Relaxed structures: In2GaP3

In In2GaP3, one Ga atom in 5 was replaced by Zn or Ge. All runs used one cell of 30 atoms, in which the atoms and the lattice relaxed.

In2GaP3 (Imm2), relaxed in RPBE (SIESTA):
{"group": "Imm2", "cell": {"a": 4.157, "b": 12.485, "c": 5.901}, "sites": [["Ga", "2a", 0, 0, 0.0017], ["In", "4d", 0, 0.3359, 0], ["P", "2b", 0, 0.5, 0.2746], ["P", "4d", 0, 0.1593, 0.237]]}

Zn substituting for Ga in In2GaP3 (Imm2), 1 in 5, relaxed in r2SCAN (our DFT code):
30
Lattice="-6.0777 -6.0954 -2.8912 -6.0777 6.0954 -2.8912 8.0951 0 -5.7644" pbc="T T T"
Zn -4.053 0 -11.532
P -2.022 0 -10.259
In -2.01 -1.985 -8.678
In -2.01 1.985 -8.678
P -4.05 -1.928 -7.153
P -4.05 1.928 -7.153
P 0.004 -1.942 -7.125
P 4.039 -1.931 -7.126
P 0.004 1.942 -7.125
P 4.039 1.931 -7.126
In -4.082 -4.083 -5.776
In -0.017 -4.119 -5.782
Ga -8.106 0 -5.769
Ga -4.045 0 -5.789
Ga -0.008 0 -5.778
Ga 4.044 0 -5.752
In -4.082 4.083 -5.776
In -0.017 4.119 -5.782
P -6.066 0 -4.489
P -2.029 0 -4.473
P 2.006 0 -4.469
P 6.058 0 -4.483
P -6.085 -4.17 -4.243
P -2.046 -4.164 -4.249
P -6.085 4.17 -4.243
P -2.046 4.164 -4.249
In -6.072 -2.014 -2.914
In -2.011 -2.009 -2.88
In -6.072 2.014 -2.914
In -2.011 2.009 -2.88

Zn substituting for Ga in In2GaP3 (Imm2), 1 in 5, relaxed in PBEsol (our DFT code):
30
Lattice="-6.0503 -6.0677 -2.879 -6.0503 6.0677 -2.879 8.0578 0 -5.7383" pbc="T T T"
Zn -4.035 0 -11.478
P -2.022 0 -10.217
In -2.001 -1.976 -8.641
In -2.001 1.976 -8.641
P -4.032 -1.922 -7.124
P 0.003 -1.936 -7.095
P 4.02 -1.925 -7.096
P -4.032 1.922 -7.124
P 0.003 1.936 -7.095
P 4.02 1.925 -7.096
In -4.066 -4.064 -5.751
In -0.018 -4.102 -5.757
Ga -4.027 0 -5.761
Ga -0.008 0 -5.751
In -4.066 4.064 -5.751
In -0.018 4.102 -5.757
Ga -8.071 0 -5.742
Ga 4.027 0 -5.724
P -6.04 0 -4.468
P -2.02 0 -4.45
P 6.04 0 -4.467
P 1.998 0 -4.447
P -6.058 -4.158 -4.22
P -2.037 -4.143 -4.233
P -2.037 4.143 -4.233
P -6.058 4.158 -4.22
In -6.045 -2.006 -2.904
In -2.001 -2.001 -2.867
In -6.045 2.006 -2.904
In -2.001 2.001 -2.867

Zn substituting for Ga in In2GaP3 (Imm2), 1 in 5, relaxed in RPBE (SIESTA):
30
Lattice="-6.2283 -6.2388 -2.9562 -6.2283 6.2388 -2.9562 8.2958 0 -5.8943" pbc="T T T"
Zn -4.153 0 -11.793
P -2.066 0 -10.478
In -2.059 -2.032 -8.871
In -2.059 2.032 -8.871
P -4.149 -1.98 -7.32
P 0.004 -1.995 -7.291
P 4.14 -1.984 -7.292
P -4.149 1.98 -7.32
P 0.004 1.995 -7.291
P 4.14 1.984 -7.292
In -4.182 -4.178 -5.904
In -0.017 -4.215 -5.909
Ga -8.304 0 -5.9
Ga -4.146 0 -5.92
Ga -0.008 0 -5.908
Ga 4.142 0 -5.883
In -4.182 4.178 -5.904
In -0.017 4.215 -5.909
P -6.216 0 -4.58
P -2.08 0 -4.564
P 2.054 0 -4.561
P 6.202 0 -4.572
P -2.096 -4.255 -4.351
P -2.096 4.255 -4.351
P -6.236 -4.255 -4.348
P -6.236 4.255 -4.348
In -6.223 -2.061 -2.977
In -6.223 2.061 -2.977
In -2.062 -2.058 -2.944
In -2.062 2.058 -2.944

Ge substituting for Ga in In2GaP3 (Imm2), 1 in 5, relaxed in r2SCAN (our DFT code):
30
Lattice="-6.1878 -6.0831 -2.8663 -6.1878 6.0831 -2.8663 8.2473 0 -5.7263" pbc="T T T"
Ge -4.13 0 -11.389
P -1.966 0 -10.198
In -2.058 -1.994 -8.592
In 2.059 -1.994 -8.582
In -2.058 1.994 -8.592
In 2.059 1.994 -8.582
P -4.126 -1.931 -7.1
P -0.003 -1.929 -7.095
P 4.112 -1.93 -7.087
P -4.126 1.931 -7.1
P -0.003 1.929 -7.095
P 4.112 1.93 -7.087
In -4.112 -4.098 -5.722
In -0.006 -4.084 -5.727
Ga -8.173 0 -5.73
Ga -4.105 0 -5.74
Ga -0.022 0 -5.731
Ga 4.044 0 -5.725
In -4.112 4.098 -5.722
In -0.006 4.084 -5.727
P -6.136 0 -4.459
P -2.065 0 -4.466
P 2.011 0 -4.453
P 6.086 0 -4.465
P -6.192 -4.175 -4.226
P -2.052 -4.147 -4.217
P -2.052 4.147 -4.217
P -6.192 4.175 -4.226
In -2.078 -1.977 -2.858
In -2.078 1.977 -2.858

Ge substituting for Ga in In2GaP3 (Imm2), 1 in 5, relaxed in PBEsol (our DFT code):
30
Lattice="-6.1635 -6.0574 -2.8541 -6.1635 6.0574 -2.8541 8.2148 0 -5.7015" pbc="T T T"
Ge -4.114 0 -11.341
P -1.965 0 -10.154
In -2.052 -1.985 -8.554
In -2.052 1.985 -8.554
In 2.05 -1.986 -8.546
In 2.05 1.986 -8.546
P -4.11 -1.926 -7.069
P -0.004 -1.923 -7.066
P 4.097 -1.925 -7.058
P -4.11 1.926 -7.069
P -0.004 1.923 -7.066
P 4.097 1.925 -7.058
In -4.094 -4.081 -5.696
In -0.004 -4.066 -5.701
Ga -8.142 0 -5.705
Ga -4.089 0 -5.712
Ga -0.021 0 -5.704
Ga 4.03 0 -5.7
In -4.094 4.081 -5.696
In -0.004 4.066 -5.701
P -6.115 0 -4.439
P -2.057 0 -4.447
P 2.005 0 -4.433
P 6.067 0 -4.443
P -6.167 -4.152 -4.213
P -2.044 -4.127 -4.2
P -2.044 4.127 -4.2
P -6.167 4.152 -4.213
In -2.07 -1.968 -2.846
In -2.07 1.968 -2.846

Ge substituting for Ga in In2GaP3 (Imm2), 1 in 5, relaxed in RPBE (SIESTA):
30
Lattice="-6.3102 -6.2399 -2.9474 -6.3102 6.2399 -2.9474 8.4125 0 -5.8928" pbc="T T T"
Ge -4.209 0 -11.745
P -2.011 0 -10.458
In -2.092 -2.051 -8.833
In 2.103 -2.044 -8.83
In 2.103 2.044 -8.83
In -2.092 2.051 -8.833
P -4.204 -1.983 -7.306
P 0.003 -1.989 -7.295
P 4.2 -1.986 -7.294
P -4.204 1.983 -7.306
P 0.003 1.989 -7.295
P 4.2 1.986 -7.294
In -4.195 -4.196 -5.897
In -0.008 -4.186 -5.883
Ga -8.352 0 -5.898
Ga -4.189 0 -5.905
Ga -0.015 0 -5.9
Ga 4.143 0 -5.897
In -4.195 4.196 -5.897
In -0.008 4.186 -5.883
P -6.269 0 -4.572
P -2.104 0 -4.578
P 2.063 0 -4.569
P 6.215 0 -4.56
P -6.314 -4.253 -4.365
P -6.314 4.253 -4.365
P -2.103 -4.252 -4.343
P -2.103 4.252 -4.343
In -2.121 -2.037 -2.949
In -2.121 2.037 -2.949
